Mg2SnHg2Te5 (R3m)

Mg2SnHg2Te5 was derived from Cd2SnHg2Te5 (R3m; itself made from CdTe by substitution) by replacing Cd by Mg.

Method
We optimised the atoms and lattice with plane-wave PBEsol in VASP, keeping the symmetry. For comparison we relaxed it with the machine-learned potential SevenNet-l3i5.

Computing times, on virtual CPUs of a shared Intel Xeon server
Method | k-points | One run
PBEsol (VASP) | 8×8×8 | 2.9 min on 4 CPUs
HSE06 (VASP) | 4×4×4 | 16 min on 16 CPUs
SevenNet-l3i5 | n/a | under 1 s on 1 CPU
One run is the wall time to compute the 10-atom cell from scratch, at fixed geometry with those k-points, plus any analysis of its bands, orbitals and charges, which differs between methods.

A machine-learned potential finds that this structure, once disturbed, distorts and gains at least 42 meV per atom. In a related crystal, the density of states at E_F still moved on a denser k-mesh. The density of states is a broadened average over interpolated bands, and can be 20% or more from the value at the Fermi level itself.

Structure
data_Mg2SnHg2Te5
_symmetry_space_group_name_H-M 'R3m'
_symmetry_Int_Tables_number 160
_cell_length_a 4.257
_cell_length_b 4.257
_cell_length_c 52.467
_cell_angle_alpha 90
_cell_angle_beta 90
_cell_angle_gamma 120
loop_
_atom_site_label
_atom_site_fract_x
_atom_site_fract_y
_atom_site_fract_z
Mg1 0 0 0.9993
Mg2 0 0 0.3968
Sn1 0 0 0.7999
Te1 0 0 0.6995
Te2 0 0 0.0963
Te3 0 0 0.5006
Te4 0 0 0.9007
Te5 0 0 0.3022
Hg1 0 0 0.2035
Hg2 0 0 0.6012

Properties
Formation energy (eV/atom): PBEsol gives −0.400, SevenNet-l3i5 gives −0.369
Volume per atom (Å³): PBEsol gives 27.44, SevenNet-l3i5 gives 29.20
Density of states at E_F (states/eV per atom): PBEsol gives 0.21

It has no band gap in PBEsol, and the states at the Fermi level are mainly Te p.

Stability
At 0 K, SevenNet-l3i5 finds it unstable, with imaginary vibration at the zone centre (down to 38i cm⁻¹).